Crystal record: In3Ge2 (C2/m)

This crystal was modelled from In3Sn2 (C2/m; itself made from In by substitution) by replacing Sn by Ge.

How was it computed?
Structure relaxed by PBE in the program GPAW.

Computing times, on virtual CPUs of a shared server
Method | k-points | One run
PBE (GPAW) | 8×8×11 | 3.4 min on 8 CPUs
One run is the wall time to compute the 5-atom cell from scratch, at fixed geometry with those k-points, plus any analysis of its bands, orbitals and charges, which differs between methods.

The cell's proportions changed by 26% as it relaxed. The relaxed crystal lies within 0.1 Å of the higher symmetry Immm. In a test of crystals so near a higher symmetry, about one in twenty had stopped over 1 meV per atom short of its minimum. The density of states is a broadened average over interpolated bands, and can be 20% or more from the value at the Fermi level itself.

What does the calculation predict?
Property | PBE
Formation energy (eV/atom) | 0.151
Volume per atom (Å³) | 24.18
Density of states at E_F (states/eV per atom) | 0.44

It has no band gap in PBE, and the states at the Fermi level are mainly Ge p and In p. The machine-learned potential MACE-MPA-0 has no result, as it relaxes the crystal to another structure.

What is known of its stability?
At 0 K, local-orbital PBE in the program SIESTA finds no imaginary vibration at the zone centre. In PBE it is unstable against its elements.

Where are the atoms?
The crystal is monoclinic, C2/m (No. 12), with a = 17.760 Å, b = 3.903 Å, c = 3.557 Å, β = 101.3°. Its sites are In 4i (0.1889, 0, 0.188), 2a (0, 0, 0); Ge 4i (0.4146, 0, 0.416).